Computed properties of W6PdZn (P4/mmm)

The starting structure is that of Mo3Pd (Pm-3m), with half of the Pd replaced by Zn and Mo replaced by W in one ordered arrangement.

Structure relaxed by PBE in the program VASP. Relaxed separately: the machine-learned potential PET-OMAD-S.

Computing times, on virtual CPUs of a shared server
Method | k-points | One run
PBE (VASP) | 10×10×5 | 3.7 min on 2 CPUs
PET-OMAD-S | n/a | under 1 s on 1 CPU
One run is the wall time to compute the 8-atom cell from scratch, at fixed geometry with those k-points, plus any analysis of its bands, orbitals and charges, which differs between methods.

The density of states is a broadened average over interpolated bands, and can be 20% or more from the value at the Fermi level itself.

data_W6PdZn
_symmetry_space_group_name_H-M 'P4/mmm'
_symmetry_Int_Tables_number 123
_cell_length_a 4.028
_cell_length_b 4.028
_cell_length_c 7.722
_cell_angle_alpha 90
_cell_angle_beta 90
_cell_angle_gamma 90
loop_
_atom_site_label
_atom_site_fract_x
_atom_site_fract_y
_atom_site_fract_z
Zn1 0 0 0
Pd1 0 0 0.5
W1 0.5 0.5 0
W2 0 0.5 0.2474
W3 0.5 0.5 0.5

At 0 K, PET-OMAD-S finds no imaginary vibration in a supercell of 32 atoms. In PBE it is unstable against its elements.

Property | Method and value
Formation energy (eV/atom) | PBE gives 0.236, PET-OMAD-S gives 0.239
Volume per atom (Å³) | PBE gives 15.66, PET-OMAD-S gives 15.14
Bulk modulus (GPa) | PET-OMAD-S gives 286
Density of states at E_F (states/eV per atom) | PBE gives 0.60

It has no band gap in PBE, and the states at the Fermi level are mainly W d.